Crystal record: NiPtCuAl3 (Pmm2)

This crystal was derived from CoPtCuAl3 (Pmm2; itself made from Al2Cu by substitution) by replacing Co by Ni.

How was it computed?
PBEsol: plane-wave DFT (VASP), gave the structure
HSE06: hybrid DFT (VASP), at the PBEsol geometry
PET-OMat-S: machine-learned potential, relaxed for itself

Computing times, on virtual CPUs of a shared Intel Xeon server
Method | k-points | One run
PBEsol (VASP) | 9×9×7 | not given
r2SCAN (Quantum ESPRESSO) | 9×9×7 | 8.4 min on 16 CPUs
SCAN+rVV10 (VASP) | 9×9×7 | not given
HSE06 (VASP) | 8×8×6 | not given
PET-OMat-S | n/a | under 1 s on 1 CPU
PBEsol+DMFT (w2dynamics) | 8×8×6 | not given
One run is the wall time to compute the 6-atom cell from scratch, at fixed geometry with those k-points, plus any analysis of its bands, orbitals and charges, which differs between methods. HSE06 (VASP) takes its exact exchange from every second k-point along each axis. DMFT's k-points and times are for primitive cells, which can have fewer atoms, and one run covers its bands and all the iterations of its loop.

A machine-learned potential finds that this structure, once disturbed, distorts and gains at least 90 meV per atom. The properties listed below are for a state with no moment on Ni. HSE06 tends to make a metal's bands too wide and its moments too large, so a GGA is often nearer to measurement. The density of states is a broadened average over interpolated bands, and can be 20% or more from the value at the Fermi level itself.

What does the calculation predict?
Method | Formation energy (eV/atom) | Volume per atom (Å³) | Density of states at E_F (states/eV per atom)
PBEsol | −0.269 | 15.84 | 0.43
HSE06 | n/a | n/a | 0.27
PET-OMat-S | −0.286 | 16.28 | n/a

It has no band gap in PBEsol. It has none in HSE06 either. The force field EAM has no result, as it relaxes the crystal to another structure. Dynamical mean-field theory (PBEsol+DMFT in w2dynamics; U = 8.5 eV and J = 0.93 eV on Ni d) describes the paramagnet at 600 K. Such results depend on U and J. The paramagnet is a Fermi liquid. It has a mass enhancement of 1.4 and no large unscreened d moment.

What is known of its stability?
At 0 K, PET-OMat-S finds it unstable, with imaginary vibration at the zone centre (down to 106i cm⁻¹).

Where are the atoms?
data_NiPtCuAl3
_symmetry_space_group_name_H-M 'Pmm2'
_symmetry_Int_Tables_number 25
_cell_length_a 4.194
_cell_length_b 4.204
_cell_length_c 5.391
_cell_angle_alpha 90
_cell_angle_beta 90
_cell_angle_gamma 90
loop_
_atom_site_label
_atom_site_fract_x
_atom_site_fract_y
_atom_site_fract_z
Al1 0 0.5 0.7438
Al2 0.5 0 0.739
Al3 0 0.5 0.253
Ni1 0.5 0 0.2747
Cu1 0 0 0.4943
Pt1 0 0 0.9952